Relaxed structures: Sc12TiIn3

In Sc12TiIn3, one In atom in 6 (site 1 of 2) was replaced by Mg or Al. All runs used one cell of 32 atoms, in which the atoms and the lattice relaxed.

Sc12TiIn3 (P4/mmm), relaxed in r2SCAN+SOC:
{"group": "P4/mmm", "cell": {"a": 4.495, "c": 18.252}, "sites": [["In", "1d", 0.5, 0.5, 0.5], ["In", "2h", 0.5, 0.5, 0.2507], ["Sc", "1a", 0, 0, 0], ["Sc", "1b", 0, 0, 0.5], ["Sc", "2g", 0, 0, 0.251], ["Sc", "4i", 0, 0.5, 0.1213], ["Sc", "4i", 0, 0.5, 0.3753], ["Ti", "1c", 0.5, 0.5, 0]]}

Mg substituting for In (site 1 of 2) in Sc12TiIn3 (P4/mmm), 1 in 6, relaxed in r2SCAN:
{"group": "I4/mmm", "cell": {"a": 6.371, "c": 36.528}, "sites": [["In", "2a", 0, 0, 0], ["In", "4e", 0, 0, 0.1249], ["In", "4e", 0, 0, 0.3751], ["Mg", "2b", 0, 0, 0.5], ["Sc", "4c", 0, 0.5, 0], ["Sc", "4d", 0, 0.5, 0.25], ["Sc", "8g", 0, 0.5, 0.125], ["Sc", "16m", 0.2499, 0.2499, 0.1896], ["Sc", "16m", 0.2499, 0.2499, 0.4371], ["Ti", "4e", 0, 0, 0.2501]]}

Mg substituting for In (site 1 of 2) in Sc12TiIn3 (P4/mmm), 1 in 6, relaxed in PBEsol:
{"group": "I4/mmm", "cell": {"a": 6.288, "c": 35.929}, "sites": [["In", "2a", 0, 0, 0], ["In", "4e", 0, 0, 0.1253], ["In", "4e", 0, 0, 0.3748], ["Mg", "2b", 0, 0, 0.5], ["Sc", "4c", 0, 0.5, 0], ["Sc", "4d", 0, 0.5, 0.25], ["Sc", "8g", 0, 0.5, 0.1253], ["Sc", "16m", 0.2496, 0.2496, 0.0633], ["Sc", "16m", 0.2499, 0.2499, 0.1898], ["Ti", "4e", 0, 0, 0.2501]]}

Mg substituting for In (site 1 of 2) in Sc12TiIn3 (P4/mmm), 1 in 6, relaxed in r2SCAN+SOC:
{"group": "I4/mmm", "cell": {"a": 6.37, "c": 36.529}, "sites": [["In", "2a", 0, 0, 0], ["In", "4e", 0, 0, 0.1249], ["In", "4e", 0, 0, 0.3751], ["Mg", "2b", 0, 0, 0.5], ["Sc", "4c", 0, 0.5, 0], ["Sc", "4d", 0, 0.5, 0.25], ["Sc", "8g", 0, 0.5, 0.125], ["Sc", "16m", 0.2499, 0.2499, 0.1896], ["Sc", "16m", 0.25, 0.25, 0.4371], ["Ti", "4e", 0, 0, 0.2501]]}

Al substituting for In (site 1 of 2) in Sc12TiIn3 (P4/mmm), 1 in 6, relaxed in r2SCAN:
{"group": "I4/mmm", "cell": {"a": 6.343, "c": 36.369}, "sites": [["Al", "2b", 0, 0, 0.5], ["In", "2a", 0, 0, 0], ["In", "4e", 0, 0, 0.1238], ["In", "4e", 0, 0, 0.3758], ["Sc", "4c", 0, 0.5, 0], ["Sc", "4d", 0, 0.5, 0.25], ["Sc", "8g", 0, 0.5, 0.1238], ["Sc", "16m", 0.2464, 0.2464, 0.4391], ["Sc", "16m", 0.25, 0.25, 0.3111], ["Ti", "4e", 0, 0, 0.25]]}

Al substituting for In (site 1 of 2) in Sc12TiIn3 (P4/mmm), 1 in 6, relaxed in PBEsol:
{"group": "I4/mmm", "cell": {"a": 6.262, "c": 35.78}, "sites": [["Al", "2b", 0, 0, 0.5], ["In", "2a", 0, 0, 0], ["In", "4e", 0, 0, 0.1242], ["In", "4e", 0, 0, 0.3754], ["Sc", "4c", 0, 0.5, 0], ["Sc", "4d", 0, 0.5, 0.25], ["Sc", "8g", 0, 0.5, 0.1242], ["Sc", "16m", 0.2466, 0.2466, 0.4387], ["Sc", "16m", 0.2499, 0.2499, 0.3108], ["Ti", "4e", 0, 0, 0.25]]}

Al substituting for In (site 1 of 2) in Sc12TiIn3 (P4/mmm), 1 in 6, relaxed in r2SCAN+SOC:
{"group": "I4/mmm", "cell": {"a": 6.342, "c": 36.368}, "sites": [["Al", "2b", 0, 0, 0.5], ["In", "2a", 0, 0, 0], ["In", "4e", 0, 0, 0.1238], ["In", "4e", 0, 0, 0.3758], ["Sc", "4c", 0, 0.5, 0], ["Sc", "4d", 0, 0.5, 0.25], ["Sc", "8g", 0, 0.5, 0.1237], ["Sc", "16m", 0.2464, 0.2464, 0.4391], ["Sc", "16m", 0.25, 0.25, 0.3111], ["Ti", "4e", 0, 0, 0.25]]}
